Relaxed structures: Pt2AgSe4

In Pt2AgSe4, one Se atom in 16 was replaced by N, P or S. All runs used one cell of 28 atoms, in which the atoms and the lattice relaxed.

Pt2AgSe4 (I41/amd), relaxed in PBEsol:
{"group": "I4_1/amd", "origin": 2, "cell": {"a": 7.563, "c": 10.657}, "sites": [["Ag", "4b", 0, 0.25, 0.375], ["Pt", "8c", 0, 0, 0], ["Se", "16h", 0, 0.0303, 0.7644]]}

N substituting for Se in Pt2AgSe4 (I41/amd), 1 in 16, relaxed in PBEsol:
28
Lattice="5.2128 0 -5.2128 5.3315 0.1029 5.3315 -0.1025 -10.5573 -0.1025" pbc="T T T"
Pt 3.891 -1.337 -3.914
Se 3.762 -3.901 -3.78
Ag 3.001 -7.505 -2.212
Se 6.528 -9.027 -1.532
Se 1.432 -3.901 -1.451
Se 3.76 -1.599 -1.453
Pt 6.349 -6.521 -1.294
Pt 3.952 -4.109 -1.261
Pt 1.298 -1.337 -1.322
Se 6.42 -4.067 -1.097
N 4.241 -6.23 -0.971
Ag 5.2 -0.063 -0.013
Pt 3.919 -6.521 1.136
Pt 1.179 -9.185 1.179
Se 9.214 -9.214 1.203
Se 6.447 -6.446 1.234
Se 4.116 -4.067 1.208
Se 1.161 -1.113 1.161
Se 3.681 -9.027 1.315
Se 1.344 -6.691 1.344
Pt 6.601 -3.943 1.388
Se 6.734 -1.449 1.522
Ag 2.674 -2.52 2.674
Se 3.615 -6.701 3.615
Pt 3.857 -9.135 3.857
Se 6.416 -9.214 4.001
Se 4.152 -1.045 4.152
Ag 5.111 -5.32 5.111

N substituting for Se in Pt2AgSe4 (I41/amd), 1 in 16, relaxed in r2SCAN:
28
Lattice="5.2501 0 -5.2501 5.3754 0.1066 5.3754 -0.1061 -10.6522 -0.1061" pbc="T T T"
Pt 3.918 -1.35 -3.944
Se 3.787 -3.94 -3.806
Ag 3.033 -7.568 -2.217
Se 6.57 -9.103 -1.548
Se 1.444 -3.94 -1.463
Se 3.782 -1.606 -1.468
Pt 6.4 -6.573 -1.297
Pt 3.986 -4.14 -1.265
Pt 1.306 -1.35 -1.332
Se 6.466 -4.107 -1.104
N 4.28 -6.273 -0.97
Ag 5.242 -0.065 -0.008
Pt 1.182 -9.265 1.182
Se 9.282 -9.296 1.21
Pt 3.953 -6.573 1.15
Se 6.489 -6.498 1.239
Se 4.147 -4.107 1.216
Se 1.167 -1.117 1.167
Se 3.702 -9.103 1.32
Se 1.351 -6.752 1.351
Pt 6.651 -3.982 1.401
Se 6.789 -1.469 1.539
Ag 2.695 -2.534 2.695
Se 3.647 -6.771 3.647
Pt 3.883 -9.217 3.883
Se 6.46 -9.296 4.032
Se 4.188 -1.05 4.188
Ag 5.148 -5.374 5.148

N substituting for Se in Pt2AgSe4 (I41/amd), 1 in 16, relaxed in HSE06:
28
Lattice="5.234 0 -5.234 5.37 0.1151 5.37 -0.1144 -10.6503 -0.1144" pbc="T T T"
Pt 3.907 -1.352 -3.933
Se 3.757 -3.935 -3.789
Ag 3.018 -7.553 -2.216
Se 6.555 -9.085 -1.559
Se 1.445 -3.935 -1.477
Se 3.76 -1.624 -1.474
Pt 6.378 -6.561 -1.29
Pt 3.977 -4.141 -1.257
Pt 1.301 -1.352 -1.327
Se 6.441 -4.11 -1.088
N 4.278 -6.253 -0.956
Ag 5.224 -0.065 -0.01
Pt 3.944 -6.561 1.144
Pt 1.172 -9.267 1.172
Se 9.272 -9.298 1.2
Se 6.466 -6.47 1.232
Se 4.146 -4.11 1.207
Se 1.158 -1.104 1.158
Se 3.675 -9.085 1.321
Se 1.351 -6.769 1.351
Pt 6.631 -3.975 1.397
Se 6.784 -1.479 1.55
Ag 2.699 -2.517 2.699
Se 3.624 -6.775 3.624
Pt 3.872 -9.207 3.872
Se 6.434 -9.298 4.038
Se 4.197 -1.025 4.197
Ag 5.137 -5.376 5.137

N substituting for Se in Pt2AgSe4 (I41/amd), 1 in 16, relaxed in HISS:
28
Lattice="5.2059 0 -5.2059 5.3441 0.1198 5.3441 -0.1189 -10.6156 -0.1189" pbc="T T T"
Pt 3.887 -1.347 -3.913
Se 3.733 -3.933 -3.772
Ag 2.999 -7.504 -2.207
Se 6.512 -9.054 -1.556
Se 1.434 -3.933 -1.473
Se 3.738 -1.623 -1.468
Pt 6.339 -6.535 -1.283
Pt 1.293 -1.347 -1.319
Pt 3.958 -4.132 -1.248
Se 6.41 -4.094 -1.083
N 4.26 -6.219 -0.946
Ag 5.196 -0.07 -0.01
Pt 3.923 -6.535 1.133
Se 9.217 -9.255 1.195
Pt 1.158 -9.237 1.158
Se 6.438 -6.445 1.232
Se 4.123 -4.094 1.205
Se 1.155 -1.095 1.155
Se 3.65 -9.054 1.306
Se 1.336 -6.753 1.336
Pt 6.595 -3.963 1.389
Se 6.75 -1.476 1.544
Ag 2.691 -2.5 2.691
Se 3.6 -6.753 3.6
Pt 3.848 -9.171 3.848
Se 6.401 -9.255 4.011
Se 4.179 -1.011 4.179
Ag 5.104 -5.362 5.104

P substituting for Se in Pt2AgSe4 (I41/amd), 1 in 16, relaxed in PBEsol:
28
Lattice="5.3129 0 -5.3129 5.336 0.0219 5.336 -0.0219 -10.6383 -0.0219" pbc="T T T"
Se 3.824 -3.856 -3.829
Ag 2.827 -7.815 -2.486
Se 6.765 -9.139 -1.51
Se 1.484 -3.856 -1.488
Se 3.814 -1.481 -1.499
Pt 6.581 -6.635 -1.321
Pt 3.994 -4.05 -1.319
Se 6.483 -4.151 -1.164
P 4.218 -6.414 -1.095
Ag 5.3 -0.004 -0.013
Se 9.426 -9.427 1.175
Se 6.497 -6.511 1.184
Se 4.149 -4.151 1.17
Se 1.159 -1.164 1.159
Pt 1.291 -9.3 1.291
Pt 3.992 -6.635 1.268
Pt 6.653 -3.999 1.34
Pt 9.303 -1.312 1.342
Se 3.802 -9.139 1.452
Se 1.472 -6.793 1.472
Se 6.797 -1.49 1.485
Ag 2.651 -2.642 2.651
Se 3.826 -6.806 3.826
Pt 3.966 -9.295 3.966
Pt 6.655 -1.312 3.991
Se 6.488 -9.427 4.113
Se 4.15 -1.16 4.15
Ag 5.306 -5.327 5.306

P substituting for Se in Pt2AgSe4 (I41/amd), 1 in 16, relaxed in r2SCAN:
28
Lattice="5.3512 0 -5.3512 5.3797 0.0256 5.3797 -0.0256 -10.7248 -0.0256" pbc="T T T"
Se 3.851 -3.887 -3.854
Ag 2.859 -7.869 -2.493
Se 6.811 -9.208 -1.526
Se 1.497 -3.887 -1.5
Se 3.838 -1.487 -1.513
Pt 6.625 -6.685 -1.328
Pt 4.026 -4.086 -1.325
Se 6.53 -4.186 -1.17
P 4.253 -6.457 -1.098
Ag 5.342 -0.002 -0.009
Se 9.492 -9.503 1.182
Se 6.542 -6.563 1.191
Se 4.181 -4.186 1.179
Se 1.166 -1.169 1.166
Pt 1.295 -9.373 1.295
Pt 4.023 -6.685 1.273
Pt 6.704 -4.034 1.353
Pt 9.374 -1.32 1.357
Se 3.825 -9.208 1.46
Se 1.482 -6.847 1.482
Se 6.85 -1.507 1.499
Ag 2.671 -2.658 2.671
Se 3.857 -6.867 3.857
Pt 3.993 -9.368 3.993
Pt 6.708 -1.32 4.023
Se 6.533 -9.503 4.141
Se 4.185 -1.165 4.185
Ag 5.347 -5.369 5.347

P substituting for Se in Pt2AgSe4 (I41/amd), 1 in 16, relaxed in HSE06:
28
Lattice="5.3518 0 -5.3518 5.3744 0.0209 5.3744 -0.0209 -10.7052 -0.0209" pbc="T T T"
Se 3.839 -3.866 -3.84
Ag 2.858 -7.87 -2.493
Se 6.827 -9.181 -1.538
Se 1.512 -3.866 -1.513
Se 3.824 -1.489 -1.528
Pt 6.635 -6.672 -1.325
Pt 4.027 -4.07 -1.325
Se 6.51 -4.192 -1.164
P 4.265 -6.438 -1.087
Ag 5.34 0.003 -0.011
Se 9.509 -9.505 1.167
Se 6.524 -6.542 1.172
Se 4.188 -4.192 1.158
Se 1.152 -1.162 1.152
Pt 1.299 -9.361 1.299
Pt 4.027 -6.672 1.283
Pt 6.696 -4.032 1.344
Pt 9.369 -1.322 1.351
Se 3.814 -9.181 1.476
Se 1.501 -6.846 1.501
Se 6.857 -1.521 1.505
Ag 2.665 -2.659 2.665
Se 3.85 -6.869 3.85
Pt 3.995 -9.356 3.995
Pt 6.703 -1.322 4.017
Se 6.519 -9.505 4.157
Se 4.193 -1.159 4.193
Ag 5.353 -5.358 5.353

P substituting for Se in Pt2AgSe4 (I41/amd), 1 in 16, relaxed in HISS:
28
Lattice="5.3295 0 -5.3295 5.3522 0.0209 5.3522 -0.0209 -10.6501 -0.0209" pbc="T T T"
Se 3.824 -3.846 -3.823
Ag 2.842 -7.83 -2.488
Se 6.799 -9.136 -1.532
Se 1.507 -3.846 -1.506
Se 3.806 -1.477 -1.523
Pt 6.609 -6.637 -1.318
Pt 4.011 -4.046 -1.318
Se 6.481 -4.169 -1.162
P 4.247 -6.405 -1.083
Ag 5.318 0.003 -0.011
Se 1.149 -1.158 1.149
Se 9.469 -9.456 1.165
Se 6.496 -6.508 1.166
Se 4.168 -4.169 1.152
Pt 1.294 -9.314 1.294
Pt 4.011 -6.637 1.279
Pt 6.667 -4.011 1.338
Pt 9.33 -1.314 1.346
Se 3.797 -9.136 1.47
Se 1.495 -6.81 1.495
Se 6.826 -1.514 1.497
Ag 2.654 -2.647 2.654
Se 3.837 -6.836 3.837
Pt 3.98 -9.311 3.98
Pt 6.675 -1.314 4.001
Se 6.494 -9.456 4.14
Se 4.177 -1.156 4.177
Ag 5.333 -5.327 5.333

S substituting for Se in Pt2AgSe4 (I41/amd), 1 in 16, relaxed in PBEsol:
28
Lattice="5.3126 0 -5.3126 5.3481 0.0347 5.3481 -0.0347 -10.6322 -0.0347" pbc="T T T"
Se 3.82 -3.858 -3.84
Ag 2.775 -7.838 -2.537
Se 6.756 -9.14 -1.516
Se 1.472 -3.858 -1.492
Se 3.822 -1.527 -1.491
Pt 6.596 -6.627 -1.33
Pt 3.991 -4.026 -1.322
Se 6.502 -4.12 -1.155
S 4.202 -6.423 -1.11
Ag 5.301 -0.023 -0.012
Se 9.439 -9.4 1.183
Se 6.515 -6.483 1.202
Se 4.157 -4.12 1.19
Se 1.17 -1.161 1.17
Pt 1.288 -9.291 1.288
Pt 3.982 -6.627 1.283
Se 3.797 -9.14 1.444
Se 1.448 -6.785 1.448
Pt 6.663 -3.975 1.35
Pt 9.324 -1.298 1.361
Se 6.816 -1.47 1.503
Ag 2.681 -2.613 2.681
Se 3.775 -6.783 3.775
Pt 3.967 -9.27 3.967
Pt 6.673 -1.298 4.011
Se 6.495 -9.4 4.127
Se 4.173 -1.132 4.173
Ag 5.277 -5.327 5.277

S substituting for Se in Pt2AgSe4 (I41/amd), 1 in 16, relaxed in r2SCAN:
28
Lattice="5.3513 0 -5.3513 5.3907 0.0379 5.3907 -0.0378 -10.7247 -0.0378" pbc="T T T"
Se 3.847 -3.891 -3.868
Ag 2.796 -7.905 -2.555
Se 6.803 -9.215 -1.531
Se 1.483 -3.891 -1.504
Se 3.848 -1.542 -1.504
Pt 6.647 -6.682 -1.34
Pt 4.022 -4.056 -1.329
Se 6.551 -4.157 -1.161
S 4.236 -6.473 -1.116
Ag 5.341 -0.023 -0.011
Se 9.509 -9.482 1.191
Se 6.564 -6.534 1.212
Se 4.19 -4.157 1.2
Se 1.179 -1.167 1.179
Pt 1.293 -9.37 1.293
Pt 4.012 -6.682 1.295
Pt 6.714 -4.009 1.363
Pt 9.395 -1.307 1.374
Se 3.82 -9.215 1.452
Se 1.456 -6.847 1.456
Se 6.869 -1.486 1.517
Ag 2.703 -2.631 2.703
Se 3.801 -6.845 3.801
Pt 3.994 -9.349 3.994
Pt 6.725 -1.307 4.044
Se 6.542 -9.482 4.157
Se 4.208 -1.136 4.208
Ag 5.314 -5.375 5.314

S substituting for Se in Pt2AgSe4 (I41/amd), 1 in 16, relaxed in HSE06:
28
Lattice="5.3423 0 -5.3423 5.3915 0.0487 5.3915 -0.0486 -10.7109 -0.0486" pbc="T T T"
Se 3.824 -3.879 -3.855
Ag 2.787 -7.889 -2.555
Se 6.796 -9.189 -1.549
Se 1.487 -3.879 -1.519
Se 3.825 -1.558 -1.517
Pt 6.631 -6.665 -1.338
Pt 4.016 -4.051 -1.326
S 4.243 -6.446 -1.1
Se 6.534 -4.152 -1.142
Ag 5.327 -0.025 -0.015
Se 9.509 -9.468 1.179
Se 6.548 -6.498 1.205
Se 4.2 -4.152 1.192
Se 1.169 -1.151 1.169
Pt 1.283 -9.357 1.283
Pt 4.004 -6.665 1.289
Pt 6.708 -3.993 1.365
Pt 9.388 -1.296 1.38
Se 3.793 -9.189 1.453
Se 1.456 -6.85 1.456
Se 6.873 -1.489 1.53
Ag 2.71 -2.612 2.71
Se 3.773 -6.843 3.773
Pt 3.985 -9.33 3.985
Pt 6.722 -1.296 4.046
Se 6.522 -9.468 4.167
Se 4.225 -1.11 4.225
Ag 5.3 -5.366 5.3

S substituting for Se in Pt2AgSe4 (I41/amd), 1 in 16, relaxed in HISS:
28
Lattice="5.3166 0 -5.3166 5.3715 0.0576 5.3715 -0.0575 -10.6593 -0.0575" pbc="T T T"
Ag 2.779 -7.843 -2.537
Se 6.751 -9.143 -1.553
Se 3.803 -1.554 -1.514
Pt 6.595 -6.626 -1.333
Pt 3.997 -4.029 -1.319
S 4.227 -6.405 -1.089
Se 6.509 -4.123 -1.133
Ag 5.296 -0.026 -0.02
Se 9.461 -9.411 1.175
Se 6.526 -6.457 1.21
Se 4.184 -4.123 1.192
Se 1.166 -1.145 1.166
Pt 1.267 -9.312 1.267
Pt 3.984 -6.626 1.278
Se 3.764 -9.143 1.434
Se 1.437 -6.818 1.437
Pt 6.678 -3.966 1.361
Pt 9.348 -1.281 1.378
Se 9.172 -3.807 1.528
Se 6.84 -1.475 1.523
Ag 2.707 -2.588 2.707
Se 3.744 -6.807 3.744
Se 6.844 -3.807 3.855
Pt 3.96 -9.278 3.96
Pt 6.695 -1.281 4.031
Se 6.492 -9.411 4.145
Se 4.214 -1.093 4.214
Ag 5.264 -5.341 5.264
